Relaxed structures: BaPbHf2O6

In BaPbHf2O6, every Ba atom was replaced by Ca or Sr. Each began in the structure of BaPbHf2O6, and the atoms and the lattice relaxed within its symmetry.

BaPbHf2O6 (Pmm2), relaxed in PBEsol (GPAW):
{"group": "Pmm2", "cell": {"a": 4.155, "b": 8.3, "c": 4.168}, "sites": [["Ba", "1d", 0.5, 0.5, 0.421], ["Hf", "2g", 0, 0.2496, 0.9202], ["O", "1a", 0, 0, 0.9787], ["O", "1b", 0, 0.5, 0.935], ["O", "2g", 0, 0.2584, 0.4338], ["O", "2h", 0.5, 0.2445, 0.9555], ["Pb", "1c", 0.5, 0, 0.3264]]}

BaPbHf2O6 (Pmm2), relaxed in PBE (CP2K):
{"group": "Pmm2", "cell": {"a": 4.176, "b": 8.343, "c": 4.186}, "sites": [["Ba", "1d", 0.5, 0.5, 0.4244], ["Hf", "2g", 0, 0.2485, 0.9211], ["O", "1a", 0, 0, 0.9634], ["O", "1b", 0, 0.5, 0.9328], ["O", "2g", 0, 0.2526, 0.4347], ["O", "2h", 0.5, 0.2471, 0.9472], ["Pb", "1c", 0.5, 0, 0.3535]]}

CaPbHf2O6 (Pmm2), unstable to distortion according to a learned potential, relaxed in PBEsol (GPAW):
{"group": "Pmm2", "cell": {"a": 4.069, "b": 8.165, "c": 4.206}, "sites": [["Ca", "1d", 0.5, 0.5, 0.3133], ["Hf", "2g", 0, 0.2533, 0.9101], ["O", "1a", 0, 0, 0.9866], ["O", "1b", 0, 0.5, 0.9777], ["O", "2g", 0, 0.2663, 0.4391], ["O", "2h", 0.5, 0.2528, 0.9851], ["Pb", "1c", 0.5, 0, 0.3337]]}

CaPbHf2O6 (Pmm2), unstable to distortion according to a learned potential, relaxed in LAK (VASP):
{"group": "Pmm2", "cell": {"a": 4.075, "b": 8.185, "c": 4.256}, "sites": [["Ca", "1d", 0.5, 0.5, 0.3154], ["Hf", "2g", 0, 0.2546, 0.9067], ["O", "1a", 0, 0, 0.983], ["O", "1b", 0, 0.5, 0.9792], ["O", "2g", 0, 0.267, 0.445], ["O", "2h", 0.5, 0.2532, 0.9832], ["Pb", "1c", 0.5, 0, 0.3327]]}

CaPbHf2O6 (Pmm2), unstable to distortion according to a learned potential, relaxed in PBE (CP2K):
{"group": "Pmm2", "cell": {"a": 4.093, "b": 8.205, "c": 4.206}, "sites": [["Ca", "1d", 0.5, 0.5, 0.3285], ["Hf", "2g", 0, 0.2541, 0.9119], ["O", "1a", 0, 0, 0.9735], ["O", "1b", 0, 0.5, 0.9732], ["O", "2g", 0, 0.2635, 0.4415], ["O", "2h", 0.5, 0.2567, 0.9742], ["Pb", "1c", 0.5, 0, 0.3498]]}

SrPbHf2O6 (Pmm2), unstable to distortion according to a learned potential, relaxed in PBEsol (GPAW):
{"group": "Pmm2", "cell": {"a": 4.11, "b": 8.243, "c": 4.163}, "sites": [["Hf", "2g", 0, 0.2525, 0.9161], ["O", "1a", 0, 0, 0.983], ["O", "1b", 0, 0.5, 0.947], ["O", "2g", 0, 0.2677, 0.4346], ["O", "2h", 0.5, 0.2479, 0.9681], ["Pb", "1c", 0.5, 0, 0.326], ["Sr", "1d", 0.5, 0.5, 0.3862]]}

SrPbHf2O6 (Pmm2), unstable to distortion according to a learned potential, relaxed in LAK (VASP):
{"group": "Pmm2", "cell": {"a": 4.129, "b": 8.28, "c": 4.182}, "sites": [["Hf", "2g", 0, 0.2531, 0.9158], ["O", "1a", 0, 0, 0.9776], ["O", "1b", 0, 0.5, 0.9447], ["O", "2g", 0, 0.2649, 0.4372], ["O", "2h", 0.5, 0.2495, 0.9631], ["Pb", "1c", 0.5, 0, 0.33], ["Sr", "1d", 0.5, 0.5, 0.3956]]}

SrPbHf2O6 (Pmm2), unstable to distortion according to a learned potential, relaxed in PBE (CP2K):
{"group": "Pmm2", "cell": {"a": 4.134, "b": 8.281, "c": 4.163}, "sites": [["Hf", "2g", 0, 0.2527, 0.9191], ["O", "1a", 0, 0, 0.9681], ["O", "1b", 0, 0.5, 0.9389], ["O", "2g", 0, 0.2619, 0.4354], ["O", "2h", 0.5, 0.2531, 0.9559], ["Pb", "1c", 0.5, 0, 0.3479], ["Sr", "1d", 0.5, 0.5, 0.4044]]}

SrPbHf2O6 (Pmm2), held on the lattice of BaPbHf2O6, relaxed in PBEsol (GPAW):
{"group": "Pmm2", "cell": {"a": 4.155, "b": 8.3, "c": 4.168}, "sites": [["Hf", "2g", 0, 0.253, 0.9188], ["O", "1a", 0, 0, 0.9819], ["O", "1b", 0, 0.5, 0.9483], ["O", "2g", 0, 0.268, 0.4363], ["O", "2h", 0.5, 0.2483, 0.9666], ["Pb", "1c", 0.5, 0, 0.3195], ["Sr", "1d", 0.5, 0.5, 0.3867]]}

SrPbHf2O6 (Pmm2), held on the lattice of BaPbHf2O6, relaxed in LAK (VASP):
{"group": "Pmm2", "cell": {"a": 4.178, "b": 8.344, "c": 4.196}, "sites": [["Hf", "2g", 0, 0.2536, 0.9171], ["O", "1a", 0, 0, 0.9778], ["O", "1b", 0, 0.5, 0.9468], ["O", "2g", 0, 0.2656, 0.4394], ["O", "2h", 0.5, 0.2497, 0.9631], ["Pb", "1c", 0.5, 0, 0.3224], ["Sr", "1d", 0.5, 0.5, 0.3939]]}

SrPbHf2O6 (Pmm2), held on the lattice of BaPbHf2O6, relaxed in PBE (CP2K):
{"group": "Pmm2", "cell": {"a": 4.176, "b": 8.343, "c": 4.186}, "sites": [["Hf", "2g", 0, 0.2532, 0.9191], ["O", "1a", 0, 0, 0.9704], ["O", "1b", 0, 0.5, 0.9428], ["O", "2g", 0, 0.2629, 0.4377], ["O", "2h", 0.5, 0.2528, 0.9571], ["Pb", "1c", 0.5, 0, 0.3385], ["Sr", "1d", 0.5, 0.5, 0.4004]]}
